Relaxed structures: WMoRu6

A uniaxial stress strained WMoRu6 along [1-100]. Positive strain is tensile. The atoms and the rest of the lattice relaxed, so that the only stress is the imposed one.

WMoRu6 (P-6m2), -0.75% uniaxial strain along [1-100], relaxed in PBE (VASP):
{"group": "Amm2", "cell": {"a": 4.367, "b": 5.511, "c": 9.453}, "sites": [["Mo", "2b", 0.5, 0, 0.0004], ["Ru", "2a", 0, 0, 0.8333], ["Ru", "2b", 0.5, 0, 0.5006], ["Ru", "4d", 0, 0.2499, 0.0829], ["Ru", "4e", 0.5, 0.2491, 0.7501], ["W", "2a", 0, 0, 0.3329]]}

WMoRu6 (P-6m2), -1.5% uniaxial strain along [1-100], relaxed in PBE (VASP):
{"group": "Amm2", "cell": {"a": 4.375, "b": 5.525, "c": 9.382}, "sites": [["Mo", "2b", 0.5, 0, 0.0008], ["Ru", "2a", 0, 0, 0.833], ["Ru", "2b", 0.5, 0, 0.5009], ["Ru", "4d", 0, 0.2498, 0.5825], ["Ru", "4e", 0.5, 0.2488, 0.7506], ["W", "2a", 0, 0, 0.3325]]}

WMoRu6 (P-6m2), -2.25% uniaxial strain along [1-100], relaxed in PBE (VASP):
{"group": "Amm2", "cell": {"a": 4.381, "b": 5.54, "c": 9.31}, "sites": [["Mo", "2b", 0.5, 0, 0.0012], ["Ru", "2a", 0, 0, 0.8327], ["Ru", "2b", 0.5, 0, 0.5013], ["Ru", "4d", 0, 0.2495, 0.582], ["Ru", "4e", 0.5, 0.2485, 0.751], ["W", "2a", 0, 0, 0.3321]]}

WMoRu6 (P-6m2), -2.25% uniaxial strain along [1-100], other dimensions held, relaxed in PBE (VASP):
{"group": "Amm2", "cell": {"a": 4.361, "b": 5.499, "c": 9.31}, "sites": [["Mo", "2b", 0.5, 0, 0.0009], ["Ru", "2a", 0, 0, 0.8328], ["Ru", "2b", 0.5, 0, 0.5012], ["Ru", "4d", 0, 0.2497, 0.5823], ["Ru", "4e", 0.5, 0.2487, 0.7507], ["W", "2a", 0, 0, 0.3324]]}
